Relaxed structures: FeCo2

One point defect at a time was put into FeCo2: Co-on-Fe antisite; Co vacancy (next to 8 Fe). The perfect cell has 24 atoms. Its lattice was held, and the atoms relaxed.

A neutral Co-on-Fe antisite in FeCo2 (P4/mmm), 24-atom cell, spin-polarized, relaxed in r2SCAN:
{"group": "I4mm", "cell": {"a": 5.646, "c": 16.959}, "sites": [["Co", "2a", 0, 0, 0.1647], ["Co", "2a", 0, 0, 0.5012], ["Co", "2a", 0, 0, 0], ["Co", "4b", 0, 0.5, 0.0002], ["Co", "8c", 0.2494, 0.2494, 0.2498], ["Co", "8c", 0.25, 0.25, 0.0833], ["Co", "8c", 0.25, 0.25, 0.4169], ["Fe", "2a", 0, 0, 0.334], ["Fe", "2a", 0, 0, 0.666], ["Fe", "2a", 0, 0, 0.8335], ["Fe", "4b", 0, 0.5, 0.166], ["Fe", "4b", 0, 0.5, 0.3341]]}

A neutral Co-on-Fe antisite in FeCo2 (P4/mmm), 24-atom cell, spin-polarized, relaxed in PBEsol:
{"group": "I4mm", "cell": {"a": 5.571, "c": 16.756}, "sites": [["Co", "2a", 0, 0, 0.0033], ["Co", "2a", 0, 0, 0.1629], ["Co", "2a", 0, 0, 0.4982], ["Co", "4b", 0, 0.5, 0.0003], ["Co", "8c", 0.2452, 0.2452, 0.5839], ["Co", "8c", 0.2485, 0.2485, 0.9161], ["Co", "8c", 0.2498, 0.2498, 0.25], ["Fe", "2a", 0, 0, 0.3336], ["Fe", "2a", 0, 0, 0.6673], ["Fe", "2a", 0, 0, 0.8339], ["Fe", "4b", 0, 0.5, 0.1658], ["Fe", "4b", 0, 0.5, 0.3341]]}

A neutral Co vacancy (next to 8 Fe) in FeCo2 (P4/mmm), 24-atom cell, spin-polarized, relaxed in r2SCAN:
{"group": "I4/mmm", "cell": {"a": 5.646, "c": 16.959}, "sites": [["Co", "2a", 0, 0, 0], ["Co", "4c", 0, 0.5, 0], ["Co", "4e", 0, 0, 0.1653], ["Co", "4e", 0, 0, 0.332], ["Co", "8f", 0.25, 0.25, 0.25], ["Co", "8g", 0, 0.5, 0.1663], ["Fe", "16m", 0.244, 0.244, 0.4183]]}

A neutral Co vacancy (next to 8 Fe) in FeCo2 (P4/mmm), 24-atom cell, spin-polarized, relaxed in PBEsol:
{"group": "I4/mmm", "cell": {"a": 5.571, "c": 16.756}, "sites": [["Co", "2a", 0, 0, 0], ["Co", "4c", 0, 0.5, 0], ["Co", "4e", 0, 0, 0.1618], ["Co", "4e", 0, 0, 0.3324], ["Co", "8f", 0.25, 0.25, 0.25], ["Co", "8g", 0, 0.5, 0.1648], ["Fe", "16m", 0.2426, 0.2426, 0.4186]]}
